Crystal record: HfRuCrN3 (I4mm)

This crystal was derived from HfTiMoN3 (I4mm; itself made from TiN by substitution) by replacing Ti by Ru, then replacing Mo by Cr.

The geometry is from PBEsol (VASP, 520 eV cutoff) under symmetry constraints. Values from the machine-learned potential PET-OMat-S follow a separate relaxation.

Computing times, on virtual CPUs of a shared server
Method | k-points | One run
PBEsol (VASP) | 11×11×11 | 3 min on 6 CPUs
PET-OMat-S | n/a | under 1 s on 1 CPU
One run is the wall time to compute the 6-atom cell from scratch, at fixed geometry with those k-points, plus any analysis of its bands, orbitals and charges, which differs between methods.

A machine-learned potential finds that this structure, once disturbed, distorts and gains at least 11 meV per atom. The density of states is a broadened average over interpolated bands, and can be 20% or more from the value at the Fermi level itself. The spins were started parallel, and another order may lie lower.

The crystal is tetragonal (I4mm). Its primitive cell in JSON:
{"lattice_angstrom": [[0.0, -3.0514, 0.0], [-3.0514, 0.0, 0.0], [1.5257, -1.5257, -6.4085]], "species": ["N", "N", "N", "Ru", "Cr", "Hf"], "fractional": [[0.8261, 0.1739, 0.3477], [0.1633, 0.8367, 0.6734], [0.5132, 0.4868, 0.9735], [0.9962, 0.0038, 0.0076], [0.6621, 0.3379, 0.6758], [0.339, 0.661, 0.3219]]}

Formation energy (eV/atom): PBEsol gives −0.682, PET-OMat-S gives −0.597
Spin moment per atom (μB): PBEsol gives 0.40
Volume per atom (Å³): PBEsol gives 9.95, PET-OMat-S gives 10.34
Density of states at E_F (states/eV per atom): PBEsol gives 0.44

It has no band gap in PBEsol, and the states at the Fermi level are mainly Ru d and Cr d.

At 0 K, PET-OMat-S finds it unstable, with imaginary vibration at the zone centre (down to 191i cm⁻¹).